Relaxed structures: Ga3AlBAs5

In Ga3AlBAs5, every As atom was replaced by P or Sb. Each began in the structure of Ga3AlBAs5, and the atoms and the lattice relaxed within its symmetry.

Ga3AlBAs5 (Imm2), relaxed in PBEsol (VASP):
{"group": "Imm2", "cell": {"a": 3.856, "b": 3.867, "c": 27.877}, "sites": [["Al", "2a", 0, 0, 0.4071], ["As", "2b", 0, 0.5, 0.1451], ["As", "2b", 0, 0.5, 0.3546], ["As", "2b", 0, 0.5, 0.5401], ["As", "2b", 0, 0.5, 0.7498], ["As", "2b", 0, 0.5, 0.9608], ["B", "2a", 0, 0, 0.0005], ["Ga", "2a", 0, 0, 0.1973], ["Ga", "2a", 0, 0, 0.5928], ["Ga", "2a", 0, 0, 0.802]]}

Ga3AlBP5 (Imm2), relaxed in PBEsol (VASP):
{"group": "Imm2", "cell": {"a": 3.689, "b": 3.701, "c": 26.81}, "sites": [["Al", "2a", 0, 0, 0.4075], ["B", "2a", 0, 0, 0.0007], ["Ga", "2a", 0, 0, 0.1971], ["Ga", "2a", 0, 0, 0.5924], ["Ga", "2a", 0, 0, 0.8019], ["P", "2b", 0, 0.5, 0.1448], ["P", "2b", 0, 0.5, 0.3546], ["P", "2b", 0, 0.5, 0.5396], ["P", "2b", 0, 0.5, 0.7496], ["P", "2b", 0, 0.5, 0.9617]]}

Ga3AlBSb5 (Imm2), relaxed in PBEsol (VASP):
{"group": "Imm2", "cell": {"a": 4.189, "b": 4.197, "c": 30.035}, "sites": [["Al", "2b", 0, 0.5, 0.4069], ["B", "2b", 0, 0.5, 0.001], ["Ga", "2b", 0, 0.5, 0.1973], ["Ga", "2b", 0, 0.5, 0.5931], ["Ga", "2b", 0, 0.5, 0.8016], ["Sb", "2a", 0, 0, 0.1452], ["Sb", "2a", 0, 0, 0.3539], ["Sb", "2a", 0, 0, 0.5409], ["Sb", "2a", 0, 0, 0.7495], ["Sb", "2a", 0, 0, 0.9607]]}

Ga3AlBP5 (Imm2), held on the lattice of Ga3AlBAs5, relaxed in r2SCAN (our DFT code):
{"group": "Imm2", "cell": {"a": 3.863, "b": 3.873, "c": 27.888}, "sites": [["Al", "2b", 0, 0.5, 0.4068], ["B", "2b", 0, 0.5, 0.0004], ["Ga", "2b", 0, 0.5, 0.1975], ["Ga", "2b", 0, 0.5, 0.5931], ["Ga", "2b", 0, 0.5, 0.802], ["P", "2a", 0, 0, 0.1453], ["P", "2a", 0, 0, 0.3545], ["P", "2a", 0, 0, 0.5406], ["P", "2a", 0, 0, 0.7498], ["P", "2a", 0, 0, 0.96]]}

Ga3AlBP5 (Imm2), held on the lattice of Ga3AlBAs5, relaxed in PBEsol (VASP):
{"group": "Imm2", "cell": {"a": 3.856, "b": 3.867, "c": 27.878}, "sites": [["Al", "2b", 0, 0.5, 0.4072], ["B", "2b", 0, 0.5, 0.0005], ["Ga", "2b", 0, 0.5, 0.1973], ["Ga", "2b", 0, 0.5, 0.5927], ["Ga", "2b", 0, 0.5, 0.802], ["P", "2a", 0, 0, 0.145], ["P", "2a", 0, 0, 0.3546], ["P", "2a", 0, 0, 0.5401], ["P", "2a", 0, 0, 0.7498], ["P", "2a", 0, 0, 0.9608]]}
